Relaxed structures: LaPtGe3

The amount of Al in LaPtGe3 was varied, by putting it in place of one Ge atom (site 2 of 3) in cells of 20 and 10 atoms. In each cell the atoms and the lattice relaxed.

LaPtGe3 (P2/m), relaxed in OFR2 (VASP):
{"group": "P2/m", "cell": {"a": 4.329, "b": 4.257, "c": 11.374, "beta": 100.69}, "sites": [["Ge", "2m", 0.371, 0, 0.8936], ["Ge", "2n", 0.0434, 0.5, 0.1091], ["Ge", "2n", 0.2766, 0.5, 0.5584], ["La", "2m", 0.1708, 0, 0.3348], ["Pt", "2n", 0.4154, 0.5, 0.7772]]}

Al substituting for Ge (site 2 of 3) in LaPtGe3 (P2/m), 8.33% Al, relaxed in r2SCAN (our DFT code):
20
Lattice="4.3357 4.2968 0.0027 4.3357 -4.2968 0.0027 -2.2435 0 -11.2996" pbc="T T T"
Al 2.076 -2.148 -10.085
Ge 0.178 0.034 -10.083
Ge 4.513 -0.034 -10.08
Ge 2.063 2.148 -10.063
Pt 4.149 -2.148 -8.776
Pt 4.23 2.148 -8.826
La 2.129 0.011 -7.497
La 6.465 -0.011 -7.494
Ge 4.298 -2.148 -6.315
Ge 4.301 2.148 -6.348
Ge 2.13 -2.148 -4.965
Ge 2.146 2.148 -4.972
La -0.029 0.009 -3.79
La 4.306 -0.009 -3.787
Pt 2.253 -2.148 -2.496
Pt 2.277 2.148 -2.509
Ge 4.375 -2.148 -1.231
Ge 1.854 0.015 -1.2
Ge 6.19 -0.015 -1.198
Ge 4.376 2.148 -1.227

Al substituting for Ge (site 2 of 3) in LaPtGe3 (P2/m), 8.33% Al, relaxed in PBEsol (our DFT code):
20
Lattice="4.2955 4.2454 0.0056 4.2955 -4.2454 0.0056 -2.2302 0 -11.2776" pbc="T T T"
Al 2.084 -2.123 -10.056
Ge 0.147 0.023 -10.058
Ge 4.442 -0.023 -10.053
Ge 2.07 2.123 -10.036
Pt 4.213 2.123 -8.778
Pt 4.152 -2.123 -8.739
La 2.107 0.007 -7.469
La 6.402 -0.007 -7.463
Ge 4.258 -2.123 -6.298
Ge 4.26 2.123 -6.322
Ge 2.104 -2.123 -4.962
Ge 2.12 2.123 -4.963
La -0.032 0.008 -3.795
La 4.263 -0.008 -3.789
Pt 2.198 -2.123 -2.513
Pt 2.216 2.123 -2.518
Ge 4.299 -2.123 -1.226
Ge 1.855 0.01 -1.203
Ge 6.151 -0.01 -1.198
Ge 4.301 2.123 -1.225

Al substituting for Ge (site 2 of 3) in LaPtGe3 (P2/m), 16.7% Al, relaxed in r2SCAN (our DFT code):
10
Lattice="0 -4.3023 0 -4.3033 0 -0.0053 2.0699 0 -11.3855" pbc="T T T"
Al -2.238 -2.151 -10.172
Ge 0.095 0 -10.151
Pt -0.122 -2.151 -8.879
La -2.196 0 -7.545
Ge -0.04 -2.151 -6.41
Ge -2.175 -2.151 -4.998
La -0.026 0 -3.811
Pt -2.051 -2.151 -2.535
Ge 0.046 -2.151 -1.243
Ge -2.459 0 -1.21

Al substituting for Ge (site 2 of 3) in LaPtGe3 (P2/m), 16.7% Al, relaxed in PBEsol (our DFT code):
10
Lattice="0 -4.2505 0 -4.2654 0 -0.0072 2.0467 0 -11.3548" pbc="T T T"
Al -2.195 -2.125 -10.14
Ge 0.069 0 -10.121
Pt -0.091 -2.125 -8.832
La -2.174 0 -7.519
Ge -0.038 -2.125 -6.384
Ge -2.164 -2.125 -4.994
La -0.031 0 -3.813
Pt -2.067 -2.125 -2.549
Ge 0.012 -2.125 -1.241
Ge -2.415 0 -1.217
